Relaxed structures: PtCu3

Films of PtCu3 with (100) faces were cut to different thicknesses. Each has the bulk's composition, and bare surfaces. The in-plane lattice was held at the bulk's, and all atoms relaxed.

The (100) surface of PtCu3 (I4/mmm), 3.7 Å film, relaxed in r2SCAN:
16
Lattice="3.7183 0 0 0 14.4666 0 0 0 14.8511" pbc="T T F"
Cu 0 0 6.433
Cu 1.859 1.826 6.477
Cu 0 3.678 6.54
Cu 0 10.788 6.54
Cu 1.859 12.64 6.477
Pt 1.859 5.443 6.648
Cu 0 7.233 6.64
Pt 1.859 9.024 6.648
Cu 1.859 0 8.211
Pt 0 1.79 8.203
Pt 0 12.676 8.203
Cu 1.859 3.555 8.311
Cu 1.859 10.912 8.311
Cu 0 5.407 8.374
Cu 1.859 7.233 8.418
Cu 0 9.06 8.374

The (100) surface of PtCu3 (I4/mmm), 3.7 Å film, relaxed in PBEsol:
16
Lattice="3.701 0 0 0.0001 14.3981 0 0 0 14.8511" pbc="T T F"
Cu 0 0 6.428
Cu 1.851 1.824 6.476
Cu 0 3.66 6.541
Cu 0 10.739 6.541
Cu 1.851 12.574 6.476
Cu 0 7.199 6.647
Pt 1.851 5.421 6.65
Pt 1.851 8.977 6.65
Cu 1.85 0 8.204
Pt 0 1.778 8.201
Pt 0 12.62 8.201
Cu 1.85 3.54 8.31
Cu 1.851 10.859 8.31
Cu 0 5.375 8.375
Cu 1.851 7.199 8.423
Cu 0 9.023 8.375

The (100) surface of PtCu3 (I4/mmm), 5.6 Å film, relaxed in r2SCAN:
24
Lattice="3.7183 0 0 0 14.4666 0 0 0 16.7016" pbc="T T F"
Cu 0 3.683 6.533
Pt 1.859 5.464 6.494
Cu 0 7.233 6.487
Pt 1.859 9.003 6.494
Cu 0 10.784 6.533
Cu 0 0 6.624
Cu 1.859 1.865 6.599
Cu 1.859 12.601 6.599
Cu 1.859 0 8.351
Pt 0 1.881 8.351
Cu 1.859 3.708 8.351
Cu 0 5.48 8.351
Cu 1.859 7.233 8.351
Cu 0 8.986 8.351
Cu 1.859 10.759 8.351
Pt 0 12.585 8.351
Cu 0 0 10.077
Cu 1.859 1.865 10.103
Cu 1.859 12.601 10.103
Cu 0 3.683 10.169
Pt 1.859 5.464 10.207
Cu 0 7.233 10.215
Pt 1.859 9.003 10.207
Cu 0 10.784 10.169

The (100) surface of PtCu3 (I4/mmm), 5.6 Å film, relaxed in PBEsol:
24
Lattice="3.701 0 0 0.0001 14.3981 0 0 0 16.7016" pbc="T T F"
Cu 0 3.66 6.538
Pt 1.851 5.438 6.503
Cu 0 7.199 6.496
Pt 1.851 8.96 6.503
Cu 0 10.738 6.538
Cu 0 0 6.621
Cu 1.851 1.854 6.599
Cu 1.851 12.544 6.599
Cu 1.85 0 8.351
Pt 0 1.867 8.351
Cu 1.851 3.684 8.351
Cu 0 5.449 8.351
Cu 1.851 7.199 8.351
Cu 0 8.949 8.351
Cu 1.851 10.714 8.351
Pt 0 12.531 8.351
Cu 0 0 10.08
Cu 1.85 1.854 10.102
Cu 1.851 12.544 10.102
Cu 0 3.66 10.163
Pt 1.851 5.438 10.198
Cu 0 7.199 10.205
Pt 1.851 8.96 10.198
Cu 0 10.738 10.164

The (100) surface of PtCu3 (I4/mmm), 7.4 Å film, relaxed in r2SCAN:
32
Lattice="3.7183 0 0 0 14.4666 0 0 0 18.5521" pbc="T T F"
Cu 0 0 6.484
Cu 1.859 1.88 6.522
Cu 0 3.703 6.535
Cu 0 10.763 6.535
Cu 1.859 12.587 6.522
Pt 1.859 5.481 6.583
Cu 0 7.233 6.583
Pt 1.859 8.986 6.583
Cu 1.859 0 8.243
Pt 0 1.826 8.26
Pt 0 12.64 8.26
Cu 1.859 3.653 8.351
Cu 0 5.439 8.405
Cu 1.859 7.233 8.437
Cu 0 9.028 8.405
Cu 1.859 10.814 8.351
Cu 0 0 10.115
Cu 1.859 1.794 10.147
Cu 1.859 12.672 10.147
Cu 0 3.581 10.202
Cu 0 10.886 10.202
Pt 1.859 5.407 10.292
Cu 0 7.233 10.309
Pt 1.859 9.059 10.292
Cu 1.859 0 11.969
Pt 0 1.753 11.969
Cu 1.859 3.53 12.017
Cu 0 5.354 12.031
Cu 0 9.113 12.031
Cu 1.859 10.936 12.017
Pt 0 12.714 11.969
Cu 1.859 7.233 12.069

The (100) surface of PtCu3 (I4/mmm), 7.4 Å film, relaxed in PBEsol:
32
Lattice="3.701 0 0 0.0001 14.3981 0 0 0 18.5521" pbc="T T F"
Cu 0 0 6.493
Cu 1.851 1.87 6.531
Cu 0 3.684 6.544
Cu 0 10.715 6.544
Cu 1.851 12.528 6.531
Pt 1.851 5.456 6.593
Cu 0 7.199 6.594
Pt 1.851 8.942 6.593
Cu 1.85 0 8.251
Pt 0 1.816 8.268
Pt 0 12.582 8.268
Cu 1.851 3.634 8.355
Cu 0 5.411 8.408
Cu 1.851 7.199 8.44
Cu 0 8.987 8.408
Cu 1.851 10.764 8.355
Cu 0 0 10.112
Cu 1.851 1.788 10.144
Cu 1.851 12.61 10.144
Cu 0 3.565 10.198
Cu 0 10.833 10.197
Pt 1.851 5.383 10.284
Cu 0 7.199 10.301
Pt 1.851 9.016 10.284
Cu 1.851 0 11.958
Pt 0 1.743 11.96
Cu 1.851 3.515 12.008
Cu 0 5.329 12.021
Cu 0 9.069 12.021
Cu 1.851 10.883 12.008
Pt 0 12.655 11.96
Cu 1.851 7.199 12.059

The (100) surface of PtCu3 (I4/mmm), 9.3 Å film, relaxed in r2SCAN:
40
Lattice="3.7183 0 0 0 14.4666 0 0 0 20.4026" pbc="T T F"
Cu 0 3.643 6.525
Pt 1.859 5.436 6.519
Cu 0 7.233 6.502
Pt 1.859 9.031 6.519
Cu 0 10.823 6.525
Cu 0 0 6.564
Cu 1.859 1.83 6.568
Cu 1.859 12.636 6.568
Cu 1.859 0 8.347
Pt 0 1.829 8.336
Cu 1.859 3.642 8.335
Cu 0 5.436 8.335
Cu 1.859 7.233 8.33
Cu 0 9.031 8.335
Cu 1.859 10.824 8.335
Pt 0 12.637 8.336
Cu 0 0 10.201
Cu 1.859 1.834 10.201
Cu 0 3.632 10.201
Pt 1.859 5.441 10.201
Cu 0 7.233 10.201
Pt 1.859 9.025 10.201
Cu 0 10.835 10.201
Cu 1.859 12.632 10.201
Cu 1.859 0 12.056
Pt 0 1.829 12.066
Cu 1.859 3.642 12.068
Cu 0 5.436 12.067
Cu 1.859 7.233 12.072
Cu 0 9.031 12.067
Cu 1.859 10.824 12.068
Pt 0 12.637 12.066
Cu 0 0 13.838
Cu 1.859 1.83 13.834
Cu 1.859 12.636 13.834
Cu 0 3.643 13.877
Pt 1.859 5.436 13.884
Cu 0 7.233 13.9
Pt 1.859 9.031 13.884
Cu 0 10.823 13.877

The (100) surface of PtCu3 (I4/mmm), 9.3 Å film, relaxed in PBEsol:
40
Lattice="3.701 0 0 0.0001 14.3981 0 0 0 20.4026" pbc="T T F"
Cu 0 3.625 6.54
Pt 1.851 5.412 6.537
Cu 0 7.199 6.522
Pt 1.851 8.986 6.537
Cu 0 10.773 6.54
Cu 0 0 6.573
Cu 1.851 1.822 6.58
Cu 1.851 12.577 6.58
Pt 0 1.818 8.344
Cu 1.851 3.622 8.344
Cu 0 5.407 8.345
Cu 1.851 7.199 8.343
Cu 0 8.991 8.345
Cu 1.851 10.776 8.344
Pt 0 12.58 8.344
Cu 1.85 0 8.354
Cu 0 0 10.201
Cu 1.851 1.824 10.201
Cu 0 3.611 10.201
Pt 1.851 5.413 10.201
Cu 0 7.199 10.201
Pt 1.851 8.985 10.201
Cu 0 10.787 10.201
Cu 1.851 12.574 10.201
Cu 1.85 0 12.048
Pt 0 1.818 12.058
Cu 1.851 3.622 12.058
Cu 0 5.407 12.057
Cu 1.851 7.199 12.059
Cu 0 8.991 12.057
Cu 1.851 10.776 12.058
Pt 0 12.58 12.058
Cu 0 0 13.83
Cu 1.85 1.822 13.823
Cu 1.851 12.577 13.823
Cu 0 3.625 13.862
Pt 1.851 5.412 13.866
Cu 0 7.199 13.88
Pt 1.851 8.986 13.866
Cu 0 10.773 13.863
